Relaxed structures: Pb4S3Se

In Pb4S3Se, one Pb atom in 16 (next to 5 S and 1 Se) was replaced by In, Sb or Bi. All runs used one cell of 32 atoms, in which the atoms and the lattice relaxed.

Pb4S3Se (Fmm2), relaxed in HSE06:
{"group": "Fmm2", "cell": {"a": 8.522, "b": 12.028, "c": 8.522}, "sites": [["Pb", "8c", 0, 0.2444, 0.1259], ["Pb", "8d", 0.2498, 0, 0.8749], ["S", "4a", 0, 0, 0.125], ["S", "8b", 0.25, 0.25, 0.3743], ["Se", "4a", 0, 0, 0.6249]]}

In substituting for Pb (next to 5 S and 1 Se) in Pb4S3Se (Fmm2), 1 in 16, relaxed in PBEsol:
32
Lattice="0 0.0003 -8.3992 -8.4098 5.9279 -4.1998 8.4098 5.9279 -4.1998" pbc="T T T"
Pb -0.061 8.827 -13.651
Se -0.002 11.849 -13.649
Pb 2.102 5.932 -11.555
Pb 6.308 5.932 -11.555
S 2.094 8.887 -11.566
Pb -6.303 5.934 -11.541
Pb -2.107 5.934 -11.541
S -2.15 8.886 -11.492
Pb 0.061 2.899 -9.451
Pb -4.205 3.02 -9.452
Pb 4.205 8.827 -9.452
Pb -0.012 8.958 -9.451
Pb 4.205 3.031 -9.447
Se 0.002 5.921 -9.449
S 4.205 5.931 -9.449
S -4.205 6.023 -9.449
In -4.205 8.818 -9.447
S -2.094 2.959 -7.366
Pb -6.303 5.932 -7.357
Pb -2.107 5.932 -7.357
S -2.151 8.887 -7.405
S 2.15 2.958 -7.292
Pb 2.102 5.934 -7.343
Pb 6.308 5.934 -7.343
S 2.093 8.886 -7.331
Pb 0.012 3.03 -5.251
Se -4.205 5.923 -5.249
S -0.002 5.935 -5.25
Se 4.205 5.851 -5.25
S 2.151 2.959 -3.205
S -2.093 2.958 -3.131
S 0.002 0.008 -1.05

Sb substituting for Pb (next to 5 S and 1 Se) in Pb4S3Se (Fmm2), 1 in 16, relaxed in PBEsol:
32
Lattice="0 -0.0505 -8.4651 -8.3657 5.9183 -4.197 8.3657 5.9183 -4.197" pbc="T T T"
Pb 0.011 8.755 -13.761
Se -0.004 11.795 -13.673
Pb -6.283 5.853 -11.612
Pb -2.083 5.853 -11.612
Pb 2.086 5.873 -11.609
Pb 6.28 5.873 -11.609
S 2.1 8.849 -11.584
S -2.267 8.829 -11.423
Pb -0.011 2.837 -9.564
Pb 4.183 2.969 -9.581
Sb -4.183 8.764 -9.58
Pb -4.183 2.964 -9.505
Se 0.004 5.877 -9.476
S 4.183 5.883 -9.488
S -4.183 6.096 -9.494
Pb 4.183 8.783 -9.534
Pb -0.011 8.91 -9.472
S -2.1 2.931 -7.387
Pb -6.283 5.911 -7.366
Pb -2.082 5.911 -7.366
Pb 2.105 5.9 -7.376
Pb 6.261 5.9 -7.376
S -2.12 8.873 -7.392
S 2.039 8.855 -7.301
S 2.267 2.911 -7.226
Pb 0.011 2.992 -5.275
S -0.005 5.915 -5.253
Se -4.183 5.896 -5.246
Se 4.183 5.93 -5.246
S 2.12 2.955 -3.195
S -2.039 2.936 -3.104
S 0.005 -0.003 -1.056

Sb substituting for Pb (next to 5 S and 1 Se) in Pb4S3Se (Fmm2), 1 in 16, relaxed in r2SCAN:
32
Lattice="0 -0.0536 -8.5922 -8.4967 6.0075 -4.2584 8.4967 6.0075 -4.2584" pbc="T T T"
Pb 0.015 8.877 -14.002
Pb -6.395 5.911 -11.805
Pb -2.101 5.911 -11.805
Pb 2.116 5.968 -11.787
Pb 6.38 5.968 -11.787
S 2.191 8.96 -11.707
S -2.354 8.94 -11.592
Sb -4.248 8.85 -9.882
Pb 4.248 3.001 -9.799
Pb -0.015 2.87 -9.743
S -4.248 6.288 -9.65
Pb 4.248 8.91 -9.721
Pb -4.248 3.006 -9.6
Se 0.009 5.972 -9.615
S 4.248 5.952 -9.625
Se 8.488 5.972 -9.615
Pb -0.002 9.032 -9.585
Pb -6.395 6.018 -7.469
Pb -2.101 6.018 -7.469
Pb 2.157 6.009 -7.494
Pb 6.34 6.009 -7.494
S -2.191 2.952 -7.448
S -2.047 8.985 -7.413
S 2.013 8.975 -7.393
S 2.354 2.933 -7.334
Pb 0.002 3.024 -5.327
S -8.482 5.994 -5.324
Se -4.248 5.982 -5.323
S -0.015 5.994 -5.324
Se 4.248 6.158 -5.324
S 2.047 2.978 -3.154
S -2.013 2.967 -3.135

Sb substituting for Pb (next to 5 S and 1 Se) in Pb4S3Se (Fmm2), 1 in 16, relaxed in HSE06:
32
Lattice="0 -0.0643 -8.5642 -8.5372 5.9914 -4.2369 8.5372 5.9914 -4.2369" pbc="T T T"
Pb 0.018 8.847 -13.955
Pb -6.438 5.884 -11.773
Pb -2.099 5.884 -11.773
Pb 2.126 5.948 -11.735
Pb 6.411 5.948 -11.735
S 2.219 8.927 -11.653
S -2.385 8.916 -11.526
Pb 4.269 2.985 -9.782
Sb -4.269 8.777 -9.849
Pb -0.018 2.855 -9.718
Pb 4.269 8.887 -9.693
Pb -4.269 2.949 -9.56
S 4.269 5.935 -9.588
Se 0.008 5.958 -9.575
S -4.269 6.255 -9.622
Pb -0.006 9.004 -9.541
Pb 2.171 5.996 -7.467
Pb 6.367 5.996 -7.467
S -2.219 2.935 -7.416
Pb -6.437 6.002 -7.428
Pb -2.1 6.002 -7.428
S -2.039 8.958 -7.365
S 2.385 2.925 -7.289
S 2.012 8.962 -7.35
Se -0.008 -0.033 -5.339
Pb 0.006 3.012 -5.304
S -8.524 5.981 -5.304
Se -4.269 5.976 -5.297
S -0.013 5.981 -5.304
Se 4.269 6.116 -5.298
S -2.012 2.97 -3.113
S 2.039 2.966 -3.128

Bi substituting for Pb (next to 5 S and 1 Se) in Pb4S3Se (Fmm2), 1 in 16, relaxed in PBEsol:
32
Lattice="0 -0.0452 -8.4656 -8.3767 5.925 -4.2009 8.3767 5.925 -4.2009" pbc="T T T"
Pb 0.036 8.779 -13.713
Se 0 11.812 -13.692
Pb -6.287 5.881 -11.615
Pb -2.09 5.881 -11.615
Pb 2.091 5.893 -11.602
Pb 6.286 5.893 -11.602
S 2.079 8.867 -11.611
S -2.172 8.844 -11.509
Pb -0.036 2.854 -9.513
Pb -4.188 2.998 -9.513
Pb 4.188 2.988 -9.516
Se 0 5.887 -9.491
S 4.188 5.903 -9.495
S -4.188 5.964 -9.497
Bi -4.188 8.812 -9.48
Pb 4.188 8.802 -9.483
Pb -0.005 8.935 -9.48
S -2.079 2.942 -7.41
Pb -6.291 5.911 -7.367
Pb -2.085 5.911 -7.367
Pb 2.09 5.909 -7.382
Pb 6.287 5.909 -7.382
S -2.166 8.891 -7.428
S 2.172 2.919 -7.308
S 2.079 8.866 -7.331
Pb 0.005 3.01 -5.279
Se -4.188 5.911 -5.259
S 0.001 5.925 -5.263
Se 4.188 5.872 -5.257
S 2.166 2.966 -3.227
S -2.079 2.941 -3.13
S -0.001 0 -1.062

Bi substituting for Pb (next to 5 S and 1 Se) in Pb4S3Se (Fmm2), 1 in 16, relaxed in r2SCAN:
32
Lattice="0 -0.0397 -8.5753 -8.471 6.0033 -4.2596 8.471 6.0033 -4.2596" pbc="T T T"
Pb 0.068 8.895 -13.923
Se 0 11.973 -13.874
Pb -6.355 5.973 -11.766
Pb -2.116 5.973 -11.766
Pb 2.112 5.968 -11.761
Pb 6.359 5.968 -11.761
S 2.113 8.989 -11.76
S -2.227 8.953 -11.637
Pb -0.068 2.892 -9.663
Pb 4.235 3.032 -9.653
Pb 4.235 8.916 -9.651
Pb -4.235 3.034 -9.643
Se 0 5.969 -9.614
S 4.235 5.985 -9.621
S -4.235 6.074 -9.621
Bi -4.235 8.927 -9.63
Pb -0.017 9.054 -9.609
S -2.113 2.986 -7.501
Pb -6.359 5.996 -7.47
Pb -2.112 5.996 -7.47
Pb 2.119 5.993 -7.482
Pb 6.352 5.993 -7.482
S -2.182 9.011 -7.523
S 2.227 2.949 -7.377
S 2.081 8.97 -7.423
Pb 0.017 3.051 -5.35
Se -4.235 5.987 -5.328
S 0.003 6.005 -5.332
Se 4.235 5.982 -5.324
S 2.182 3.008 -3.263
S -2.081 2.966 -3.163
S -0.003 0.002 -1.072

Bi substituting for Pb (next to 5 S and 1 Se) in Pb4S3Se (Fmm2), 1 in 16, relaxed in HSE06:
32
Lattice="0 -0.0032 -8.496 -8.5401 6.009 -4.2458 8.5401 6.009 -4.2458" pbc="T T T"
Pb 0.085 8.936 -13.833
Pb -6.414 6.013 -11.69
Pb -2.126 6.013 -11.69
Pb 2.129 6.008 -11.679
Pb 6.412 6.008 -11.679
S 2.13 8.993 -11.69
S -2.251 8.996 -11.555
Pb -0.085 2.927 -9.588
Pb -4.27 3.054 -9.567
Pb 4.27 3.063 -9.588
Se -8.539 6.005 -9.551
Se -0.001 6.005 -9.551
S 4.27 6.013 -9.554
S -4.27 6.141 -9.553
Bi -4.27 8.93 -9.584
Pb 4.27 8.937 -9.602
Pb -0.027 9.073 -9.563
S -2.211 8.997 -7.497
S -2.13 2.984 -7.444
Pb -6.412 6.022 -7.425
Pb -2.128 6.022 -7.425
Pb 2.14 6.012 -7.44
Pb 6.4 6.012 -7.44
S 2.106 8.996 -7.385
S 2.251 2.987 -7.309
Pb 0.027 3.064 -5.317
Se -4.27 5.998 -5.303
S 0.003 6.023 -5.305
Se 4.27 6.002 -5.302
S 2.211 2.988 -3.251
S -2.106 2.987 -3.139
S -0.003 0.014 -1.059
